Ca4ZnTe5 (R-3m)

Ca4ZnTe5 was built from Ca4MgSe5 (R-3m) by replacing Mg by Zn, then replacing Se by Te.

How was it computed?
The geometry is from r2SCAN (VASP, 450 eV cutoff) under symmetry constraints. Single-point runs followed with the hybrid HSE06 (VASP). Values from PBEsol (VASP) follow a separate relaxation.

Computing times, on virtual CPUs of a shared Intel Xeon server
Method | k-points | One run
r2SCAN (VASP) | 7×7×7 | 5 min on 6 CPUs
PBEsol (VASP) | 7×7×7 | 2.3 min on 2 CPUs
mBJ (VASP) | 7×7×7 | 12 min on 4 CPUs
TASK (VASP) | 7×7×7 | 11 min on 4 CPUs
HSE06 (VASP) | 4×4×4 | 14 min on 16 CPUs
One run is the wall time to compute the 10-atom cell from scratch, at fixed geometry with those k-points, plus any analysis of its bands, orbitals and charges, which differs between methods.

A machine-learned potential finds that this structure, once disturbed, distorts and gains at least 54 meV per atom. Spin-orbit coupling is left out of the properties listed below, though the crystal holds Te.

What does the calculation predict?
Property | r2SCAN | HSE06 | PBEsol
Band gap (eV) | 1.28 | 1.62 | 0.88
Formation energy (eV/atom) | −1.536 | n/a | −1.306
Volume per atom (Å³) | 30.76 | n/a | 29.52
Harmonic-mean electron mass (m_e) | 0.494 | n/a | 0.436
Harmonic-mean hole mass (m_e) | 0.38 | n/a | 0.31

In r2SCAN the gap is indirect; the valence edge is mainly Te p; the conduction edge is mainly Zn s and Te p.

What is known of its stability?
At 0 K, the machine-learned potential PET-MAD-S 1.6 finds a vibration that is very soft or unstable.

Where are the atoms?
The crystal is trigonal (R-3m). Its primitive cell in extended XYZ format, in Å:
10
Lattice="-4.4199 0 0 2.21 -3.8277 0 2.21 1.2759 18.1823" pbc="T T T"
Zn 0 0 0
Ca 0 0 10.967
Ca 0 -2.552 7.216
Ca -2.21 -1.276 3.467
Ca 2.21 -1.276 14.716
Te 2.21 -1.276 9.091
Te 0 0 5.339
Te 0 -2.552 12.843
Te 0 0 16.648
Te 0 -2.552 1.535

Ca has 6 Te at 3.17 to 3.20 Å; Zn has 6 Te at 2.98 Å.